Relaxed structures: SnGe4SSe4

One point defect at a time was put into SnGe4SSe4: Se vacancy (site 4 of 4); Se interstitial; O interstitial. The perfect cell has 30 atoms. Its lattice was held, and the atoms relaxed.

SnGe4SSe4 (Cm), relaxed in PBEsol:
{"group": "Cm", "cell": {"a": 6.823, "b": 3.939, "c": 16.725, "beta": 97.82}, "sites": [["Ge", "2a", 0.0989, 0.5, 0.8005], ["Ge", "2a", 0.1999, 0, 0.6037], ["Ge", "2a", 0.3011, 0.5, 0.4066], ["Ge", "2a", 0.4026, 0, 0.2094], ["S", "2a", 0.2031, 0.5, 0.1045], ["Se", "2a", 0.0994, 0, 0.2949], ["Se", "2a", 0.2957, 0, 0.886], ["Se", "2a", 0.3969, 0.5, 0.6891], ["Se", "2a", 0.4981, 0, 0.4921], ["Sn", "2a", 0.0043, 0, 0.0133]]}

SnGe4SSe4 (Cm), relaxed in r2SCAN (doubtful: it relaxed to a cell whose proportions differ from the given one's by over 8%):
{"group": "Cm", "cell": {"a": 6.819, "b": 3.937, "c": 18.148, "beta": 97.19}, "sites": [["Ge", "2a", 0.1013, 0.5, 0.8052], ["Ge", "2a", 0.2027, 0, 0.6093], ["Ge", "2a", 0.304, 0.5, 0.4131], ["Ge", "2a", 0.4054, 0, 0.2165], ["S", "2a", 0.1997, 0.5, 0.0976], ["Se", "2a", 0.0972, 0, 0.2904], ["Se", "2a", 0.293, 0, 0.8789], ["Se", "2a", 0.3944, 0.5, 0.683], ["Se", "2a", 0.4958, 0, 0.4869], ["Sn", "2a", 0.0064, 0, 0.0191]]}

A neutral Se vacancy (site 4 of 4) in SnGe4SSe4 (Cm), 30-atom cell, relaxed in PBEsol:
29
Lattice="-5.9091 3.4116 0 -5.9091 -3.4116 0 -1.9697 1.1372 16.5692" pbc="T T T"
Sn -3.937 -0.137 0.026
Sn -11.698 0.066 0.026
Sn -8.006 0.074 0.044
Se -5.91 1.14 1.56
Se -1.973 1.137 1.56
Ge -5.427 -1.416 3.373
Ge -9.846 -0.655 3.404
Ge -8.295 2.032 3.404
Se -11.792 0.016 4.967
Se -7.903 0.014 4.972
Se -3.941 -0.031 4.967
Ge -9.819 1.12 6.523
Ge -2.01 1.108 6.802
Ge -5.904 1.187 6.802
Se -3.951 2.246 8.236
Se -7.86 2.299 8.236
Se -5.933 -1.124 8.279
Ge -7.803 -0.044 9.976
Ge -3.997 -0.016 9.972
Ge -11.833 0.058 9.972
Se -7.806 -2.226 11.513
Se -5.915 1.05 11.513
Se -9.937 1.188 11.504
Ge -5.886 -1.151 13.01
Ge -9.848 -1.127 13.409
Ge -7.888 2.269 13.409
S -8.226 0.2 14.782
S -3.614 0.2 14.773
S -5.92 3.03 14.773

A neutral Se vacancy (site 4 of 4) in SnGe4SSe4 (Cm), 30-atom cell, relaxed in r2SCAN (doubtful: it relaxed to a cell whose proportions differ from the given one's by over 8%):
29
Lattice="-5.905 3.4093 0 -5.905 -3.4093 0 -1.9683 1.1364 18.0051" pbc="T T T"
Sn -3.93 -0.173 0.079
Sn -11.656 0.081 0.079
Sn -8.017 0.083 0.09
Se -5.897 1.134 1.468
Se -1.962 1.131 1.468
Ge -9.838 -0.547 3.92
Ge -8.382 1.975 3.92
Ge -5.396 -1.43 3.981
Se -3.891 -0.08 5.494
Se -11.718 0 5.494
Se -7.948 0.043 5.52
Ge -9.758 1.088 7.13
Ge -2.036 1.077 7.495
Ge -5.888 1.225 7.495
Se -3.925 2.228 8.815
Se -7.829 2.285 8.815
Se -5.944 -1.114 9.031
Ge -7.751 -0.071 10.742
Ge -4.092 -0.055 10.768
Ge -11.84 0.162 10.768
Se -7.788 -2.208 12.265
Se -5.918 1.03 12.265
Se -9.971 1.211 12.26
Ge -5.915 -1.131 13.676
Ge -9.845 -1.131 14.795
Ge -7.88 2.273 14.795
S -8.414 0.312 16.131
S -3.402 0.312 16.127
S -5.908 2.79 16.127

A neutral Se interstitial in SnGe4SSe4 (Cm), 30-atom cell, relaxed in PBEsol:
31
Lattice="-5.9091 3.4116 0 -5.9091 -3.4116 0 -1.9697 1.1372 16.5692" pbc="T T T"
Se -3.98 -2.143 0.613
Se -5.862 1.221 1.302
Se -1.858 1.058 2.261
Se -9.519 1.176 2.916
Ge -7.163 2.248 3.394
Ge -3.733 2.012 3.741
Ge -5.853 -1.109 3.813
Se -7.979 -0.06 5.364
Se -11.769 0.224 5.403
Se -3.896 -0.008 5.477
Ge -7.789 -2.257 6.899
Ge -9.756 1.144 6.909
Ge -5.776 1.088 6.913
Se -9.871 -1.101 8.502
Se -5.923 -1.042 8.493
Se -7.88 2.325 8.513
Ge -11.745 -0.025 10.006
Ge -3.858 0.04 9.993
Ge -7.825 0.056 9.996
Se -7.983 -2.138 11.57
Se -9.89 1.087 11.597
Se -5.819 1.251 11.59
Ge -9.8 -1.091 13.028
Ge -5.9 -1.091 13.125
Ge -7.855 2.33 13.124
S -12.236 0.307 14.544
S -9.868 3.016 14.545
S -7.491 0.326 14.571
Sn -5.653 1.561 16.12
Sn -9.629 0.927 16.204
Sn -2.354 1.176 16.152

A neutral Se interstitial in SnGe4SSe4 (Cm), 30-atom cell, relaxed in r2SCAN:
31
Lattice="-5.905 3.4093 0 -5.905 -3.4093 0 -1.9683 1.1364 18.0051" pbc="T T T"
Se -4.112 -2.1 0.867
Se -6.032 1.334 1.13
Se -7.582 -2.362 2.734
Se -9.366 1.102 3.142
Ge -6.958 2.119 3.432
Ge -3.573 1.897 4.239
Ge -5.725 -1.218 4.328
Se -8.004 -0.091 5.848
Se -11.747 0.228 5.956
Se -3.834 -0.012 6.14
Ge -9.74 1.042 7.439
Ge -7.71 -2.263 7.531
Ge -5.666 1.017 7.624
Se -5.92 -0.988 9.247
Se -3.977 2.296 9.29
Se -7.858 2.395 9.333
Ge -7.78 0.037 10.789
Ge -3.777 0.026 10.819
Ge -5.847 3.33 10.854
Se -7.988 -2.091 12.49
Se -9.917 1.165 12.639
Se -5.919 1.316 12.555
Ge -9.841 -1.056 13.868
Ge -5.931 -1.104 14.287
Ge -7.887 2.325 14.275
S -12.271 0.356 15.788
S -7.576 0.415 15.82
S -4.065 -0.331 15.856
Sn -2.358 1.218 17.408
Sn -5.756 1.449 17.383
Sn -9.831 1.05 17.545

A neutral O interstitial in SnGe4SSe4 (Cm), 30-atom cell, relaxed in PBEsol:
31
Lattice="-5.9091 3.4116 0 -5.9091 -3.4116 0 -1.9697 1.1372 16.5692" pbc="T T T"
O -7.886 2.279 0.74
Se -7.882 -1.926 1.993
Se -10.152 0.965 1.993
Se -5.592 0.954 1.971
Ge -7.875 2.272 2.665
Ge -5.91 -1.136 3.501
Ge -3.941 2.274 3.501
Se -7.892 0.01 5.242
Se -3.932 -0.004 5.246
Se -5.924 3.418 5.242
Ge -7.884 -2.243 6.653
Ge -9.878 1.125 6.653
Ge -5.894 1.129 6.65
Se -5.909 -1.13 8.436
Se -7.878 2.274 8.433
Se -3.946 2.271 8.436
Ge -7.883 0.021 9.896
Ge -3.923 -0.009 9.886
Ge -5.93 3.405 9.896
Se -9.845 1.135 11.609
Se -5.912 1.139 11.602
Se -1.966 1.135 11.609
Ge -5.95 -1.171 13.12
Ge -9.84 -1.085 13.12
Ge -7.832 2.247 13.114
S -3.934 -0.003 14.49
S -11.812 0.001 14.712
S -7.877 -0.006 14.712
Sn -5.758 1.05 16.344
Sn -2.115 1.04 16.362
Sn -9.836 1.312 16.362

A neutral O interstitial in SnGe4SSe4 (Cm), 30-atom cell, relaxed in r2SCAN (doubtful: it relaxed to a cell whose proportions differ from the given one's by over 8%):
31
Lattice="-5.905 3.4093 0 -5.905 -3.4093 0 -1.9683 1.1364 18.0051" pbc="T T T"
O -2.216 -0.993 0.851
Se -5.601 0.961 2.328
Se -8.005 -1.705 2.395
Se -10.399 0.966 2.395
Ge -8.042 2.37 2.652
Ge -6.033 -1.033 3.783
Ge -4.09 2.332 3.783
Se -11.845 0.027 5.902
Se -7.914 0.017 5.902
Se -3.966 0.017 5.873
Ge -7.925 -2.241 7.205
Ge -5.924 1.148 7.222
Ge -9.895 1.166 7.205
Se -5.879 -1.151 9.294
Se -7.841 2.254 9.32
Se -3.911 2.257 9.294
Ge -3.919 -0.01 10.644
Ge -7.834 -0.009 10.651
Ge -5.878 3.379 10.651
Se -9.758 1.11 12.698
Se -5.85 1.105 12.667
Se -1.904 1.077 12.698
Ge -7.781 2.219 13.996
Ge -9.747 -1.16 14.086
Ge -5.837 -1.206 14.086
S -3.888 -0.028 15.897
S -7.845 -0.206 15.992
S -11.618 0.078 15.992
Sn -9.688 1.172 17.425
Sn -7.827 4.395 17.425
Sn -5.691 1.013 17.637
